Orthorhombic V2Ta2NbC5 from first principles

This crystal was modelled from Zr2Ta2NbC5 (Imm2; itself made from TaC by substitution) by replacing Zr by V.

Method
We optimised the atoms and lattice with plane-wave PBEsol in GPAW, keeping the symmetry. For comparison we relaxed it with the machine-learned potential SevenNet-l3i5.

Computing times, on virtual CPUs of a shared server
Method | k-points | One run
PBEsol (GPAW) | 10×10×10 | 7.2 min on 8 CPUs
r2SCAN+rVV10 (VASP) | 10×10×10 | not given
SevenNet-l3i5 | n/a | 1.3 s on 1 CPU
One run is the wall time to compute the 10-atom cell from scratch, at fixed geometry with those k-points, plus any analysis of its bands, orbitals and charges, which differs between methods.

The density of states is a broadened average over interpolated bands, and can be 20% or more from the value at the Fermi level itself. The formation energy's elemental references include diamond-cubic C.

Structure
Orthorhombic, Imm2 (No. 44), with a = 3.068 Å, b = 4.351 Å, c = 15.326 Å
C 2b (1/2, 0, 0.4999), 2b (0, 1/2, 0.4006), 2b (1/2, 0, 0.3040), 2b (0, 1/2, 0.1954), 2b (1/2, 0, 0.1000)
V 2a (0, 0, 0.4015), 2a (0, 0, 0.5979)
Nb 2a (0, 0, 0.8010)
Ta 2a (0, 0, 0), 2a (0, 0, 0.1998)

Properties
Property | PBEsol | SevenNet-l3i5
Formation energy (eV/atom) | −0.549 | −0.486
Volume per atom (Å³) | 10.23 | 10.58
Bulk modulus (GPa) | n/a | 296
Density of states at E_F (states/eV per atom) | 0.45 | n/a

It has no band gap in PBEsol, and the states at the Fermi level are mainly V d.

Stability
At 0 K, SevenNet-l3i5 finds no imaginary vibration in a supercell of 80 atoms.